Relaxed structures: Ca2HfZrSb4

In Ca2HfZrSb4, every Zr atom was replaced by Ti, V, Nb or Ta. Each began in the structure of Ca2HfZrSb4, and the atoms and the lattice relaxed within its symmetry.

Ca2HfZrSb4 (P2/m), relaxed in HSEsol:
{"group": "P2/m", "cell": {"a": 7.191, "b": 4.169, "c": 7.646, "beta": 108.36}, "sites": [["Ca", "1a", 0, 0, 0], ["Ca", "1e", 0.5, 0.5, 0], ["Hf", "1f", 0, 0.5, 0.5], ["Sb", "2m", 0.2405, 0, 0.7256], ["Sb", "2n", 0.2564, 0.5, 0.2735], ["Zr", "1g", 0.5, 0, 0.5]]}

Ca2HfTiSb4 (P2/m), relaxed in PBEsol:
{"group": "P2/m", "cell": {"a": 7.086, "b": 4.07, "c": 7.612, "beta": 107.9}, "sites": [["Ca", "1a", 0, 0, 0], ["Ca", "1e", 0.5, 0.5, 0], ["Hf", "1f", 0, 0.5, 0.5], ["Sb", "2m", 0.2481, 0, 0.7228], ["Sb", "2n", 0.2677, 0.5, 0.2821], ["Ti", "1g", 0.5, 0, 0.5]]}

Ca2HfTiSb4 (P2/m), relaxed in HSE06:
{"group": "P2/m", "cell": {"a": 7.158, "b": 4.149, "c": 7.681, "beta": 108.19}, "sites": [["Ca", "1a", 0, 0, 0], ["Ca", "1e", 0.5, 0.5, 0], ["Hf", "1f", 0, 0.5, 0.5], ["Sb", "2m", 0.2478, 0, 0.7207], ["Sb", "2n", 0.2691, 0.5, 0.2847], ["Ti", "1g", 0.5, 0, 0.5]]}

Ca2HfVSb4 (P2/m), spin-polarized, relaxed in PBEsol:
{"group": "P2/m", "cell": {"a": 6.962, "b": 4.093, "c": 7.64, "beta": 108.35}, "sites": [["Ca", "1a", 0, 0, 0], ["Ca", "1e", 0.5, 0.5, 0], ["Hf", "1f", 0, 0.5, 0.5], ["Sb", "2m", 0.2505, 0, 0.7212], ["Sb", "2n", 0.2749, 0.5, 0.2886], ["V", "1g", 0.5, 0, 0.5]]}

Ca2HfVSb4 (P2/m), spin-polarized, relaxed in HSE06:
{"group": "P2/m", "cell": {"a": 7.103, "b": 4.176, "c": 7.725, "beta": 108.21}, "sites": [["Ca", "1a", 0, 0, 0], ["Ca", "1e", 0.5, 0.5, 0], ["Hf", "1f", 0, 0.5, 0.5], ["Sb", "2m", 0.248, 0, 0.7188], ["Sb", "2n", 0.27, 0.5, 0.2868], ["V", "1g", 0.5, 0, 0.5]]}

Ca2HfNbSb4 (P2/m), relaxed in PBEsol:
{"group": "P2/m", "cell": {"a": 7.012, "b": 4.026, "c": 7.727, "beta": 107.43}, "sites": [["Ca", "1a", 0, 0, 0], ["Ca", "1e", 0.5, 0.5, 0], ["Hf", "1f", 0, 0.5, 0.5], ["Nb", "1g", 0.5, 0, 0.5], ["Sb", "2m", 0.246, 0, 0.7252], ["Sb", "2n", 0.2637, 0.5, 0.2774]]}

Ca2HfNbSb4 (P2/m), relaxed in HSE06:
{"group": "P2/m", "cell": {"a": 7.085, "b": 4.069, "c": 7.803, "beta": 107.42}, "sites": [["Ca", "1a", 0, 0, 0], ["Ca", "1e", 0.5, 0.5, 0], ["Hf", "1f", 0, 0.5, 0.5], ["Nb", "1g", 0.5, 0, 0.5], ["Sb", "2m", 0.246, 0, 0.7232], ["Sb", "2n", 0.2654, 0.5, 0.2799]]}

Ca2HfTaSb4 (P2/m), relaxed in PBEsol:
{"group": "P2/m", "cell": {"a": 7.02, "b": 4.042, "c": 7.694, "beta": 107.63}, "sites": [["Ca", "1a", 0, 0, 0], ["Ca", "1e", 0.5, 0.5, 0], ["Hf", "1f", 0, 0.5, 0.5], ["Sb", "2m", 0.247, 0, 0.7249], ["Sb", "2n", 0.2649, 0.5, 0.2782], ["Ta", "1g", 0.5, 0, 0.5]]}

Ca2HfTaSb4 (P2/m), relaxed in HSEsol:
{"group": "P2/m", "cell": {"a": 7.025, "b": 4.038, "c": 7.707, "beta": 107.5}, "sites": [["Ca", "1a", 0, 0, 0], ["Ca", "1e", 0.5, 0.5, 0], ["Hf", "1f", 0, 0.5, 0.5], ["Sb", "2m", 0.2471, 0, 0.7239], ["Sb", "2n", 0.2659, 0.5, 0.2795], ["Ta", "1g", 0.5, 0, 0.5]]}

Ca2HfTaSb4 (P2/m), relaxed in HSE06:
{"group": "P2/m", "cell": {"a": 7.101, "b": 4.083, "c": 7.766, "beta": 107.56}, "sites": [["Ca", "1a", 0, 0, 0], ["Ca", "1e", 0.5, 0.5, 0], ["Hf", "1f", 0, 0.5, 0.5], ["Sb", "2m", 0.247, 0, 0.7231], ["Sb", "2n", 0.2664, 0.5, 0.2804], ["Ta", "1g", 0.5, 0, 0.5]]}

Ca2HfVSb4 (P2/m), held on the lattice of Ca2HfZrSb4, spin-polarized, relaxed in r2SCAN:
{"group": "P2/m", "cell": {"a": 7.312, "b": 4.215, "c": 7.697, "beta": 108.42}, "sites": [["Ca", "1a", 0, 0, 0], ["Ca", "1e", 0.5, 0.5, 0], ["Hf", "1f", 0, 0.5, 0.5], ["Sb", "2m", 0.2457, 0, 0.7178], ["Sb", "2n", 0.2713, 0.5, 0.29], ["V", "1g", 0.5, 0, 0.5]]}

Ca2HfVSb4 (P2/m), held on the lattice of Ca2HfZrSb4, spin-polarized, relaxed in PBEsol:
{"group": "P2/m", "cell": {"a": 7.188, "b": 4.135, "c": 7.642, "beta": 108.16}, "sites": [["Ca", "1a", 0, 0, 0], ["Ca", "1e", 0.5, 0.5, 0], ["Hf", "1f", 0, 0.5, 0.5], ["Sb", "2m", 0.2485, 0, 0.7186], ["Sb", "2n", 0.2755, 0.5, 0.2914], ["V", "1g", 0.5, 0, 0.5]]}

Ca2HfVSb4 (P2/m), held on the lattice of Ca2HfZrSb4, spin-polarized, relaxed in HSE06:
{"group": "P2/m", "cell": {"a": 7.268, "b": 4.212, "c": 7.714, "beta": 108.39}, "sites": [["Ca", "1a", 0, 0, 0], ["Ca", "1e", 0.5, 0.5, 0], ["Hf", "1f", 0, 0.5, 0.5], ["Sb", "2m", 0.2469, 0, 0.7172], ["Sb", "2n", 0.2695, 0.5, 0.2884], ["V", "1g", 0.5, 0, 0.5]]}
